Relaxed structures: PtCu

One point defect at a time was put into PtCu: Cu vacancy; Pt vacancy. The perfect cell has 32 atoms. Its lattice was held, and the atoms relaxed.

PtCu (I41/amd), relaxed in r2SCAN+D3(BJ)-ATM:
{"group": "I4_1/amd", "origin": 2, "cell": {"a": 3.763, "c": 7.629}, "sites": [["Cu", "4b", 0, 0.25, 0.375], ["Pt", "4a", 0, 0.25, 0.875]]}

A neutral Cu vacancy in PtCu (I41/amd), 32-atom cell, relaxed in r2SCAN:
{"group": "P-4m2", "cell": {"a": 7.542, "c": 7.644}, "sites": [["Cu", "1b", 0.5, 0.5, 0], ["Cu", "2g", 0, 0.5, 0.9996], ["Cu", "4i", 0.2503, 0.2503, 0.5], ["Cu", "4j", 0, 0.2482, 0.2492], ["Cu", "4k", 0.25, 0.5, 0.7514], ["Pt", "1c", 0.5, 0.5, 0.5], ["Pt", "1d", 0, 0, 0.5], ["Pt", "2g", 0, 0.5, 0.5006], ["Pt", "4h", 0.2455, 0.2455, 0], ["Pt", "4j", 0, 0.2486, 0.7509], ["Pt", "4k", 0.2497, 0.5, 0.248]]}

A neutral Cu vacancy in PtCu (I41/amd), 32-atom cell, relaxed in PBEsol:
{"group": "P-4m2", "cell": {"a": 7.508, "c": 7.589}, "sites": [["Cu", "1b", 0.5, 0.5, 0], ["Cu", "2g", 0, 0.5, 0.9994], ["Cu", "4i", 0.2503, 0.2503, 0.5], ["Cu", "4j", 0, 0.2484, 0.2493], ["Cu", "4k", 0.2499, 0.5, 0.7514], ["Pt", "1c", 0.5, 0.5, 0.5], ["Pt", "1d", 0, 0, 0.5], ["Pt", "2g", 0, 0.5, 0.5007], ["Pt", "4h", 0.2456, 0.2456, 0], ["Pt", "4j", 0, 0.2483, 0.751], ["Pt", "4k", 0.2496, 0.5, 0.248]]}

A neutral Cu vacancy in PtCu (I41/amd), 32-atom cell, relaxed in r2SCAN+D3(BJ)-ATM:
{"group": "P-4m2", "cell": {"a": 7.525, "c": 7.629}, "sites": [["Cu", "1b", 0.5, 0.5, 0], ["Cu", "2g", 0, 0.5, 0.9996], ["Cu", "4i", 0.2504, 0.2504, 0.5], ["Cu", "4j", 0, 0.2482, 0.2492], ["Cu", "4k", 0.25, 0.5, 0.7514], ["Pt", "1c", 0.5, 0.5, 0.5], ["Pt", "1d", 0, 0, 0.5], ["Pt", "2g", 0, 0.5, 0.5006], ["Pt", "4h", 0.2454, 0.2454, 0], ["Pt", "4j", 0, 0.2485, 0.7509], ["Pt", "4k", 0.2498, 0.5, 0.248]]}

A neutral Pt vacancy in PtCu (I41/amd), 32-atom cell, relaxed in r2SCAN:
{"group": "P-4m2", "cell": {"a": 7.542, "c": 7.644}, "sites": [["Cu", "1a", 0, 0, 0], ["Cu", "1b", 0.5, 0.5, 0], ["Cu", "2g", 0, 0.5, 0.9974], ["Cu", "4i", 0.2535, 0.2535, 0.5], ["Cu", "4j", 0, 0.2512, 0.7496], ["Cu", "4k", 0.2527, 0.5, 0.2536], ["Pt", "1d", 0, 0, 0.5], ["Pt", "2g", 0, 0.5, 0.5022], ["Pt", "4h", 0.2513, 0.2513, 0], ["Pt", "4j", 0, 0.2518, 0.2506], ["Pt", "4k", 0.2579, 0.5, 0.7419]]}

A neutral Pt vacancy in PtCu (I41/amd), 32-atom cell, relaxed in PBEsol:
{"group": "P-4m2", "cell": {"a": 7.508, "c": 7.589}, "sites": [["Cu", "1a", 0, 0, 0], ["Cu", "1b", 0.5, 0.5, 0], ["Cu", "2g", 0, 0.5, 0.9972], ["Cu", "4i", 0.2533, 0.2533, 0.5], ["Cu", "4j", 0, 0.2512, 0.7498], ["Cu", "4k", 0.2526, 0.5, 0.2541], ["Pt", "1d", 0, 0, 0.5], ["Pt", "2g", 0, 0.5, 0.5022], ["Pt", "4h", 0.2515, 0.2515, 0], ["Pt", "4j", 0, 0.2518, 0.2506], ["Pt", "4k", 0.2578, 0.5, 0.7422]]}

A neutral Pt vacancy in PtCu (I41/amd), 32-atom cell, relaxed in r2SCAN+D3(BJ)-ATM:
{"group": "P-4m2", "cell": {"a": 7.525, "c": 7.629}, "sites": [["Cu", "1a", 0, 0, 0], ["Cu", "1b", 0.5, 0.5, 0], ["Cu", "2g", 0, 0.5, 0.9971], ["Cu", "4i", 0.2535, 0.2535, 0.5], ["Cu", "4j", 0, 0.2514, 0.7498], ["Cu", "4k", 0.2524, 0.5, 0.2539], ["Pt", "1d", 0, 0, 0.5], ["Pt", "2g", 0, 0.5, 0.5023], ["Pt", "4h", 0.2515, 0.2515, 0], ["Pt", "4j", 0, 0.2517, 0.2505], ["Pt", "4k", 0.2587, 0.5, 0.7415]]}
